Relaxed structures: WSnSe4

Hydrostatic pressure was applied to WSnSe4. The atoms and the lattice relaxed at each pressure.

WSnSe4 (Pmn21), at 1 GPa, relaxed in rev-vdW-DF2 (VASP):
{"group": "Pmn2_1", "cell": {"a": 3.565, "b": 6.891, "c": 11.645}, "sites": [["Se", "2a", 0, 0.1834, 0.8732], ["Se", "2a", 0, 0.2456, 0.3806], ["Se", "2a", 0, 0.6118, 0.1407], ["Se", "2a", 0, 0.9319, 0.6381], ["Sn", "2a", 0, 0.5983, 0.4923], ["W", "2a", 0, 0.8964, 0.0204]]}

WSnSe4 (Pmn21), at 2 GPa, relaxed in rev-vdW-DF2 (VASP):
{"group": "Pmn2_1", "cell": {"a": 3.544, "b": 6.862, "c": 11.489}, "sites": [["Se", "2a", 0, 0.1838, 0.8717], ["Se", "2a", 0, 0.247, 0.3782], ["Se", "2a", 0, 0.6115, 0.1427], ["Se", "2a", 0, 0.9317, 0.6397], ["Sn", "2a", 0, 0.5974, 0.4935], ["W", "2a", 0, 0.8967, 0.0195]]}

WSnSe4 (Pmn21), at 4 GPa, relaxed in rev-vdW-DF2 (VASP):
{"group": "Pmn2_1", "cell": {"a": 3.506, "b": 6.812, "c": 11.267}, "sites": [["Se", "2a", 0, 0.1844, 0.8694], ["Se", "2a", 0, 0.2495, 0.3743], ["Se", "2a", 0, 0.6114, 0.1459], ["Se", "2a", 0, 0.931, 0.642], ["Sn", "2a", 0, 0.5958, 0.4958], ["W", "2a", 0, 0.8974, 0.0179]]}
